Tetragonal PrLaMn4Si4 from first principles

The starting structure is Materials Project mp-1222827.

Method
VASP relaxed the atoms and the lattice in PBE, with PBE PAW potentials (Si, Mn_pv, La, Pr_3), a 520 eV cutoff, Gaussian smearing of 0.1 eV and 7×7×3 k-points along the computed cell's own vectors. The spins are collinear and spin–orbit coupling is left out, so no moment has an orbital part. An atom's moment is the part within a sphere round it, so the atoms' moments needn't add up to the cell's. In a test, such moments on V to Ni lay typically 0.2 to 0.4 μB from measured ordered moments. In a test, a search of spin orders like the one below ended with antiparallel spins for three in four known antiferromagnets, and with parallel ones for seven in eight ferromagnets.

Computing times, on virtual CPUs of a shared server
Method | k-points | Work | Runs | Total CPU time
PBE (VASP) | 7×7×3 | 1 cell of 10 atoms, relaxed | 5 | 88 min
A total includes any relaxation, mostly from another method's geometry, and further runs for band edges, spin states, other properties or references, whose cells and meshes can differ.

The 4f electrons of Pr are frozen in the core, as in Pr³⁺, so no computed moment includes theirs. By Hund's rules the free ion has 3.2 μB, from spin and orbit together, and a crystal's field can lower that. The PBE formation energy is against the pure elements, each relaxed by the same method, and has no fitted corrections. In a test on known compounds, such values lay typically 0.05 eV per atom from measured enthalpies, and over 0.18 in one case of ten. It doesn't show whether the crystal is stable against other compounds.

Structure
The crystal is tetragonal (P4/mmm). Its 10-atom cell in POSCAR format:
PrLaMn4Si4
1.0
3.9956 0 0
0 3.9956 0
0 0 10.5926
Si Mn La Pr
4 4 1 1
Direct
0.5 0.5 0.1293
0 0 0.6252
0 0 0.3748
0.5 0.5 0.8707
0 0.5 0.252
0.5 0 0.748
0.5 0 0.252
0 0.5 0.748
0 0 0
0.5 0.5 0.5

Spin moments in μB, without the 4f electrons of Pr, in the same order of atoms:
PBE: −0.09 −0.08 −0.08 −0.09 1.93 1.93 1.93 1.93 −0.07 −0.06

Results
Net spin moment of the 10-atom cell, without the 4f electrons of Pr: PBE gives 7.16 μB
Formation energy: PBE gives −0.540 eV/atom
Volume: PBE gives 16.91 Å³ per atom

In PBE the state given has parallel spins, and no gap or one of under 0.1 eV. Its spins started with sizes of 4 μB on Mn. The crystal was first relaxed from a start with parallel spins, and two other patterns of signs were then tried at that geometry. The first state is the one given. The nearest other had antiparallel spins that cancel, and lay within 1 meV per atom of Mn of it, above or below. So small a difference leaves the true order open. The relaxation kept the symmetry of the atoms and their starting spins. Any distortions of under 0.02 Å were then averaged out.